Relaxed structures: Pt4GeSi3

Biaxial strain was applied to Pt4GeSi3 in the (001) plane. Positive strain is tensile. Indices refer to the conventional cell of the ordered crystal (Pm). The atoms and the rest of the lattice relaxed, so that the only stress is the imposed one.

Pt4GeSi3 (Pm), -1% biaxial strain in the (001) plane, relaxed in PBE (Quantum ESPRESSO):
{"group": "Pm", "cell": {"a": 5.652, "b": 3.615, "c": 6.109, "beta": 90.09}, "sites": [["Ge", "1b", 0.3195, 0.5, 0.9156], ["Pt", "1a", 0.5027, 0, 0.6811], ["Pt", "1a", 0.9894, 0, 0.8046], ["Pt", "1b", 0.0004, 0.5, 0.2048], ["Pt", "1b", 0.5067, 0.5, 0.3073], ["Si", "1a", 0.181, 0, 0.4205], ["Si", "1a", 0.6821, 0, 0.0835], ["Si", "1b", 0.8184, 0.5, 0.5826]]}

Pt4GeSi3 (Pm), -0.5% biaxial strain in the (001) plane, relaxed in PBE (Quantum ESPRESSO):
{"group": "Pm", "cell": {"a": 5.681, "b": 3.633, "c": 6.078, "beta": 90.14}, "sites": [["Ge", "1b", 0.3188, 0.5, 0.9144], ["Pt", "1a", 0.5026, 0, 0.6811], ["Pt", "1a", 0.9888, 0, 0.805], ["Pt", "1b", 0.0011, 0.5, 0.2053], ["Pt", "1b", 0.5077, 0.5, 0.3068], ["Si", "1a", 0.181, 0, 0.4199], ["Si", "1a", 0.6817, 0, 0.084], ["Si", "1b", 0.8184, 0.5, 0.5835]]}

Pt4GeSi3 (Pm), +0.5% biaxial strain in the (001) plane, relaxed in PBE (Quantum ESPRESSO):
{"group": "Pm", "cell": {"a": 5.738, "b": 3.669, "c": 6.019, "beta": 90.24}, "sites": [["Ge", "1b", 0.3176, 0.5, 0.9119], ["Pt", "1a", 0.502, 0, 0.6811], ["Pt", "1a", 0.9872, 0, 0.8057], ["Pt", "1b", 0.0029, 0.5, 0.2063], ["Pt", "1b", 0.5101, 0.5, 0.3058], ["Si", "1a", 0.1809, 0, 0.4188], ["Si", "1a", 0.6807, 0, 0.0851], ["Si", "1b", 0.8186, 0.5, 0.5853]]}

Pt4GeSi3 (Pm), +1% biaxial strain in the (001) plane, relaxed in PBE (Quantum ESPRESSO):
{"group": "Pm", "cell": {"a": 5.766, "b": 3.688, "c": 5.99, "beta": 90.29}, "sites": [["Ge", "1b", 0.3171, 0.5, 0.9107], ["Pt", "1a", 0.5016, 0, 0.6809], ["Pt", "1a", 0.9863, 0, 0.8062], ["Pt", "1b", 0.004, 0.5, 0.2068], ["Pt", "1b", 0.5115, 0.5, 0.3053], ["Si", "1a", 0.1806, 0, 0.4184], ["Si", "1a", 0.6801, 0, 0.0856], ["Si", "1b", 0.8188, 0.5, 0.5861]]}

Pt4GeSi3 (Pm), +1% biaxial strain in the (001) plane, other dimensions held, relaxed in PBE (Quantum ESPRESSO):
{"group": "Pm", "cell": {"a": 5.766, "b": 3.688, "c": 6.048, "beta": 90.19}, "sites": [["Ge", "1b", 0.3168, 0.5, 0.9117], ["Pt", "1a", 0.5003, 0, 0.6808], ["Pt", "1a", 0.9851, 0, 0.8052], ["Pt", "1b", 0.0051, 0.5, 0.2078], ["Pt", "1b", 0.5125, 0.5, 0.3049], ["Si", "1a", 0.1813, 0, 0.4191], ["Si", "1a", 0.6812, 0, 0.0851], ["Si", "1b", 0.8177, 0.5, 0.5854]]}
